Relaxed structures: Ga3NP2

In Ga3NP2, every Ga atom was replaced by Al or In. Each began in the structure of Ga3NP2, and the atoms and the lattice relaxed within its symmetry.

Ga3NP2 (P3m1), relaxed in PBE (VASP):
{"group": "P3m1", "cell": {"a": 3.69, "c": 9.041}, "sites": [["Ga", "1a", 0, 0, 0.3047], ["Ga", "1b", "1/3", "2/3", 0.0257], ["Ga", "1c", "2/3", "1/3", 0.6655], ["N", "1a", 0, 0, 0.0862], ["P", "1b", "1/3", "2/3", 0.7632], ["P", "1c", "2/3", "1/3", 0.4047]]}

Ga3NP2 (P3m1), relaxed in PBEsol+D3(BJ) (SIESTA):
{"group": "P3m1", "cell": {"a": 3.63, "c": 8.938}, "sites": [["Ga", "1a", 0, 0, 0.3035], ["Ga", "1b", "1/3", "2/3", 0.0269], ["Ga", "1c", "2/3", "1/3", 0.6652], ["N", "1a", 0, 0, 0.0844], ["P", "1b", "1/3", "2/3", 0.7649], ["P", "1c", "2/3", "1/3", 0.4051]]}

In3NP2 (P3m1), relaxed in PBE (VASP):
{"group": "P3m1", "cell": {"a": 4.004, "c": 9.869}, "sites": [["In", "1a", 0, 0, 0.3054], ["In", "1b", "1/3", "2/3", 0.0255], ["In", "1c", "2/3", "1/3", 0.665], ["N", "1a", 0, 0, 0.0834], ["P", "1b", "1/3", "2/3", 0.7645], ["P", "1c", "2/3", "1/3", 0.4062]]}

In3NP2 (P3m1), relaxed in PBEsol+D3(BJ) (SIESTA):
{"group": "P3m1", "cell": {"a": 3.935, "c": 9.739}, "sites": [["In", "1a", 0, 0, 0.3042], ["In", "1b", "1/3", "2/3", 0.0267], ["In", "1c", "2/3", "1/3", 0.6648], ["N", "1a", 0, 0, 0.0814], ["P", "1b", "1/3", "2/3", 0.7661], ["P", "1c", "2/3", "1/3", 0.4068]]}

Al3NP2 (P3m1), held on the lattice of Ga3NP2, relaxed in PBE (VASP):
{"group": "P3m1", "cell": {"a": 3.69, "c": 9.041}, "sites": [["Al", "1a", 0, 0, 0.2983], ["Al", "1b", "1/3", "2/3", 0.0297], ["Al", "1c", "2/3", "1/3", 0.6658], ["N", "1a", 0, 0, 0.0869], ["P", "1b", "1/3", "2/3", 0.767], ["P", "1c", "2/3", "1/3", 0.4023]]}

Al3NP2 (P3m1), held on the lattice of Ga3NP2, relaxed in r2SCAN (VASP):
{"group": "P3m1", "cell": {"a": 3.649, "c": 8.954}, "sites": [["Al", "1a", 0, 0, 0.2982], ["Al", "1b", "1/3", "2/3", 0.0296], ["Al", "1c", "2/3", "1/3", 0.6657], ["N", "1a", 0, 0, 0.0869], ["P", "1b", "1/3", "2/3", 0.7672], ["P", "1c", "2/3", "1/3", 0.4024]]}

Al3NP2 (P3m1), held on the lattice of Ga3NP2, relaxed in PBEsol+D3(BJ) (SIESTA):
{"group": "P3m1", "cell": {"a": 3.63, "c": 8.938}, "sites": [["Al", "1a", 0, 0, 0.2976], ["Al", "1b", "1/3", "2/3", 0.0307], ["Al", "1c", "2/3", "1/3", 0.6656], ["N", "1a", 0, 0, 0.0847], ["P", "1b", "1/3", "2/3", 0.7686], ["P", "1c", "2/3", "1/3", 0.4029]]}
